Relaxed structures: TiMnO4

One point defect at a time was put into TiMnO4: O vacancy (next to 1 Mn and 2 Ti); Mn vacancy; Ti-on-Mn antisite. The perfect cell has 36 atoms. Its lattice was held, and the atoms relaxed.

A neutral O vacancy (next to 1 Mn and 2 Ti) in TiMnO4 (P21/c), 36-atom cell, spin-polarized, relaxed in r2SCAN:
35
Lattice="2.178 4.5058 -4.872 5.3542 -4.5058 0.002 -3.1762 -4.5058 -4.874" pbc="T T T"
O 0.508 -0.817 -9.052
O 4.416 -3.574 -8.061
O 1.619 -3.13 -8.096
Mn 3.22 -2.281 -7.335
Mn -2.011 -2.205 -7.266
Ti 0.612 0.006 -7.321
O 2.183 -5.378 -6.551
O -0.526 -1.389 -6.573
O 2.182 -0.866 -6.555
O 0.68 -3.668 -5.591
O -2.047 -3.14 -5.648
O 3.403 -3.083 -5.646
O 0.649 0.903 -5.591
O 3.267 1.377 -5.637
Mn 2.176 -4.543 -4.866
Ti -0.48 -2.293 -4.859
Mn 2.176 0.016 -4.883
Mn 7.507 0.003 -4.859
Ti 4.856 -2.311 -4.719
O 3.724 -0.846 -4.251
O 1.031 -5.885 -4.153
O 3.665 -5.412 -4.075
O 1.055 -1.354 -4.122
O 6.416 -1.347 -4.081
O 2.191 0.879 -3.194
O 2.208 -3.665 -3.146
O -0.411 -3.116 -3.149
O 4.95 -3.065 -3.079
Ti 3.859 -4.392 -2.484
Ti 3.765 0.022 -2.453
Mn 1.088 -2.261 -2.439
O 2.604 -1.428 -1.768
O -0.125 -0.942 -1.678
O 3.742 -3.759 -0.714
Ti 2.643 -2.234 -0.011

A neutral O vacancy (next to 1 Mn and 2 Ti) in TiMnO4 (P21/c), 36-atom cell, spin-polarized, relaxed in PBEsol:
35
Lattice="2.1785 4.5051 -4.8425 5.3341 -4.5051 -0.0075 -3.1556 -4.5051 -4.835" pbc="T T T"
Mn 4.335 -4.499 -9.669
O 0.528 -0.814 -8.998
O 4.396 -3.578 -8.014
O 1.637 -3.117 -8.027
Mn 3.216 -2.287 -7.296
Ti 0.633 0.002 -7.266
Mn -1.993 -2.211 -7.216
O 2.198 -5.379 -6.511
O -0.507 -1.392 -6.537
O 2.206 -0.867 -6.519
O -2.045 -3.145 -5.602
O 3.375 -3.09 -5.618
O 3.259 1.379 -5.604
O 0.683 -3.672 -5.546
O 0.648 0.895 -5.545
Mn 2.178 0.018 -4.85
Mn 2.179 -4.539 -4.842
Ti -0.474 -2.292 -4.829
Ti 4.846 -2.315 -4.692
O 3.725 -0.84 -4.235
O 1.057 -5.875 -4.124
O 3.662 -5.407 -4.067
O 1.069 -1.356 -4.096
O 6.408 -1.346 -4.073
O 2.183 0.886 -3.177
O 2.194 -3.657 -3.133
O -0.414 -3.107 -3.117
O 4.926 -3.066 -3.053
Ti 3.835 -4.401 -2.468
Mn 1.086 -2.255 -2.426
Ti 3.757 0.012 -2.444
O 2.605 -1.423 -1.77
O -0.11 -0.94 -1.667
O 3.725 -3.758 -0.703
Ti 2.635 -2.233 -0.019

A neutral Mn vacancy in TiMnO4 (P21/c), 36-atom cell, spin-polarized, relaxed in r2SCAN:
{"group": "P-1", "cell": {"a": 6.984, "b": 6.998, "c": 7.358, "alpha": 86.34, "beta": 86.12, "gamma": 79.81}, "sites": [["Mn", "1d", 0.5, 0, 0], ["Mn", "2i", 0.1679, 0.6963, 0.6728], ["Mn", "2i", 0.3302, 0.3323, 0.3338], ["O", "2i", 0.0449, 0.264, 0.8882], ["O", "2i", 0.0747, 0.3739, 0.243], ["O", "2i", 0.0875, 0.7848, 0.4435], ["O", "2i", 0.1173, 0.9132, 0.7549], ["O", "2i", 0.2235, 0.4199, 0.5588], ["O", "2i", 0.2491, 0.5604, 0.8849], ["O", "2i", 0.2673, 0.9476, 0.0886], ["O", "2i", 0.2879, 0.0913, 0.4282], ["O", "2i", 0.3743, 0.577, 0.2313], ["O", "2i", 0.4125, 0.7151, 0.574], ["O", "2i", 0.4169, 0.1114, 0.7733], ["O", "2i", 0.4389, 0.251, 0.0997], ["Ti", "1c", 0, 0.5, 0], ["Ti", "1e", 0.5, 0.5, 0], ["Ti", "2i", 0.1651, 0.1906, 0.6791], ["Ti", "2i", 0.3215, 0.8443, 0.3188]]}

A neutral Mn vacancy in TiMnO4 (P21/c), 36-atom cell, spin-polarized, relaxed in PBEsol:
{"group": "P-1", "cell": {"a": 6.964, "b": 6.982, "c": 7.323, "alpha": 86.08, "beta": 85.78, "gamma": 79.76}, "sites": [["Mn", "1d", 0.5, 0, 0], ["Mn", "2i", 0.159, 0.6976, 0.6752], ["Mn", "2i", 0.344, 0.3269, 0.3407], ["O", "2i", 0.0404, 0.2655, 0.8868], ["O", "2i", 0.0733, 0.3695, 0.2446], ["O", "2i", 0.0831, 0.7851, 0.4471], ["O", "2i", 0.127, 0.9133, 0.7544], ["O", "2i", 0.2255, 0.4213, 0.5576], ["O", "2i", 0.25, 0.5575, 0.8849], ["O", "2i", 0.2619, 0.9499, 0.0902], ["O", "2i", 0.2926, 0.091, 0.4301], ["O", "2i", 0.3706, 0.5725, 0.2332], ["O", "2i", 0.414, 0.7119, 0.5725], ["O", "2i", 0.4198, 0.1181, 0.7752], ["O", "2i", 0.4426, 0.248, 0.1035], ["Ti", "1c", 0, 0.5, 0], ["Ti", "1e", 0.5, 0.5, 0], ["Ti", "2i", 0.168, 0.1903, 0.6799], ["Ti", "2i", 0.3163, 0.8447, 0.3118]]}

A neutral Ti-on-Mn antisite in TiMnO4 (P21/c), 36-atom cell, spin-polarized, relaxed in r2SCAN:
36
Lattice="2.178 4.5058 -4.872 5.3542 -4.5058 0.002 -3.1762 -4.5058 -4.874" pbc="T T T"
O 0.554 -0.847 -9.01
O 4.399 -3.583 -8.027
O 1.761 -3.099 -8.012
Mn 3.266 -2.247 -7.29
Ti 0.614 0.03 -7.298
O -0.56 -1.4 -6.623
O 4.777 -1.416 -6.582
O 2.142 -5.417 -6.545
O 2.153 -0.895 -6.537
O -2.021 -3.13 -5.655
O 0.66 -3.673 -5.579
O 3.283 -3.158 -5.623
O 0.664 0.842 -5.564
O 3.289 1.363 -5.636
Mn 2.17 -4.516 -4.874
Ti -0.472 -2.226 -4.905
Mn 2.186 0.01 -4.87
Ti 4.828 -2.28 -4.839
O 3.692 -5.348 -4.18
O 3.696 -0.832 -4.165
O 1.067 -5.868 -4.108
O 6.376 -1.376 -4.089
O 1.073 -1.348 -4.121
O 2.203 -3.611 -3.207
O -0.421 -3.09 -3.161
O 2.214 0.911 -3.199
O 4.916 -3.106 -3.121
Mn 1.09 -2.259 -2.454
Ti 3.742 -4.536 -2.446
Ti 3.766 0 -2.435
Mn 1.089 2.253 -2.436
O 2.595 -1.407 -1.732
O -0.043 -0.923 -1.717
O 3.802 -3.659 -0.734
Ti 2.677 -2.253 0.001
Ti 0 0 0

A neutral Ti-on-Mn antisite in TiMnO4 (P21/c), 36-atom cell, spin-polarized, relaxed in PBEsol:
36
Lattice="2.1785 4.5051 -4.8425 5.3341 -4.5051 -0.0075 -3.1556 -4.5051 -4.835" pbc="T T T"
O 0.576 -0.843 -8.953
O 4.39 -3.586 -7.973
O 1.763 -3.094 -7.952
Mn 3.262 -2.241 -7.243
Ti 0.619 0.034 -7.245
O -0.54 -1.405 -6.585
O 4.773 -1.42 -6.554
O 2.156 -5.414 -6.505
O 2.167 -0.89 -6.496
O 3.268 -3.153 -5.588
O -2.008 -3.124 -5.61
O 3.276 1.367 -5.603
O 0.663 -3.678 -5.533
O 0.666 0.839 -5.515
Ti -0.459 -2.226 -4.87
Mn 2.17 -4.516 -4.844
Ti 4.816 -2.279 -4.815
Mn 2.187 0.011 -4.841
O 3.691 -5.345 -4.17
O 3.694 -0.828 -4.152
O 1.08 -5.872 -4.082
O 1.089 -1.352 -4.097
O 6.365 -1.381 -4.075
O 2.19 -3.615 -3.189
O 2.201 0.909 -3.18
O -0.416 -3.085 -3.131
O 4.897 -3.1 -3.1
Ti 3.738 -4.539 -2.44
Mn 1.095 -2.265 -2.443
Ti 3.756 0 -2.425
Mn 1.089 2.253 -2.421
O 2.594 -1.411 -1.733
O -0.033 -0.919 -1.712
O 3.781 -3.663 -0.733
Ti 2.667 -2.253 -0.004
Ti 0 0 0
